Relaxed structures: CdHgC4N4S4

The amount of P in CdHgC4N4S4 was varied, by putting it in place of one S atom in cells of 42, 28 and 14 atoms. In each cell the atoms and the lattice relaxed.

CdHgC4N4S4 (I-4), relaxed in r2SCAN:
{"group": "I-4", "cell": {"a": 11.625, "c": 4.24}, "sites": [["C", "8g", 0.0826, 0.2635, 0.1351], ["Cd", "2d", 0, 0.5, 0.75], ["Hg", "2a", 0, 0, 0], ["N", "8g", 0.0508, 0.3489, 0.0201], ["S", "8g", 0.1291, 0.1457, 0.3037]]}

CdHgC4N4S4 (I-4), relaxed in PBEsol:
{"group": "I-4", "cell": {"a": 11.52, "c": 4.511}, "sites": [["C", "8g", 0.0744, 0.2642, 0.1288], ["Cd", "2d", 0, 0.5, 0.75], ["Hg", "2a", 0, 0, 0], ["N", "8g", 0.0465, 0.3499, 0.0078], ["S", "8g", 0.1156, 0.147, 0.3073]]}

P substituting for S in CdHgC4N4S4 (I-4), 8.33% P, spin-polarized, relaxed in r2SCAN:
42
Lattice="-5.7869 5.814 6.3713 -5.855 -5.829 -6.4071 -5.8021 -5.826 6.3617" pbc="T T T"
Hg -5.881 -5.823 -6.33
S -7.347 -4.151 -3.427
C -6.816 -2.763 -2.752
C -8.835 -6.799 -1.609
S -10.188 -1.702 -1.3
S -7.467 -7.343 -0.906
C -10.714 -3.081 -0.595
N -11.071 -4.083 -0.116
N -4.11 -0.563 0.04
C -3.123 -0.934 0.541
S -7.369 -4.161 0.892
Cd -11.627 -5.844 1.044
S -1.772 -1.486 1.281
C -6.789 -2.793 1.575
N -6.386 -1.802 2.038
N -5.232 1.753 2.035
N -13.43 -5.247 2.119
N -9.871 -6.467 2.159
Hg -5.836 -5.842 2.161
C -8.889 -6.823 2.675
S -10.223 -1.711 2.854
Cd -5.7 -0.061 3.13
S -7.532 -7.346 3.428
C -10.725 -3.091 3.558
N -11.074 -4.096 4.043
N -12.239 -7.59 4.084
N -3.979 -0.607 4.319
N -7.499 0.54 4.276
Hg -11.488 0.1 4.436
C -8.48 0.938 4.764
S -7.307 -4.119 5.1
Cd -11.661 -5.822 5.214
P -9.871 1.626 5.533
C -6.753 -2.743 5.79
N -6.377 -1.741 6.257
N -13.393 -5.258 6.417
C -14.383 -4.88 6.904
S -10.076 -1.704 7.253
S -15.747 -4.325 7.62
C -10.647 -3.076 7.934
C -8.555 0.949 9.042
S -9.912 1.486 9.784

P substituting for S in CdHgC4N4S4 (I-4), 12.5% P, spin-polarized, relaxed in r2SCAN:
28
Lattice="-5.8293 -5.8298 -2.1601 5.7999 -5.8221 -2.1138 0.0419 -0.0079 8.5429" pbc="T T T"
N 1.786 -6.425 -2.132
Hg -5.702 -5.729 -1.931
C 2.771 -6.774 -1.612
C -2.687 -4.9 -1.63
S -1.542 -9.952 -1.202
S 4.119 -7.309 -0.859
P -4.07 -4.216 -0.84
C 0.905 -3.088 -0.606
C -0.976 -8.575 -0.524
N -0.589 -7.572 -0.071
N 0.573 -4.083 -0.089
Cd 0.006 -5.815 1.075
N -1.776 -5.232 2.199
N 1.734 -6.42 2.257
Hg 5.781 -5.819 2.268
C 2.725 -6.809 2.735
C -2.759 -4.861 2.706
S -1.506 -10.009 2.985
S 1.516 -1.664 3.046
S -4.119 -4.319 3.439
S 4.085 -7.372 3.451
C -0.962 -8.623 3.651
C 0.951 -3.052 3.695
N -0.57 -7.628 4.122
N 0.566 -4.062 4.134
Cd 0.105 -5.887 5.214
N -1.671 -5.303 6.411
S 1.431 -1.728 7.195

P substituting for S in CdHgC4N4S4 (I-4), 12.5% P, spin-polarized, relaxed in PBEsol (doubtful: it relaxed to a cell whose proportions differ from the given one's by over 8%):
28
Lattice="-5.7184 -5.7108 -2.3021 5.7575 -5.7719 -2.2508 0.0425 -0.041 9.1904" pbc="T T T"
N 1.786 -6.363 -2.353
Hg -5.575 -5.594 -2.098
C 2.756 -6.658 -1.759
C -2.59 -4.897 -1.695
S -1.294 -9.813 -1.309
S 4.073 -7.111 -0.899
P -3.945 -4.325 -0.77
C 0.801 -3.029 -0.612
C -0.822 -8.456 -0.514
N -0.506 -7.46 0.02
N 0.55 -4.022 -0.036
Cd 0.039 -5.717 1.166
N -1.702 -5.178 2.317
N 1.733 -6.284 2.362
Hg 5.749 -5.785 2.41
C 2.709 -6.637 2.91
C -2.679 -4.866 2.888
S 1.334 -1.689 3.236
S -1.25 -9.914 3.267
S 4.04 -7.148 3.726
S -4.017 -4.405 3.722
C -0.811 -8.518 4.006
C 0.881 -3.047 4.033
N -0.508 -7.505 4.517
N 0.574 -4.044 4.568
Cd 0.128 -5.822 5.678
N -1.584 -5.276 6.917
S 1.221 -1.717 7.741
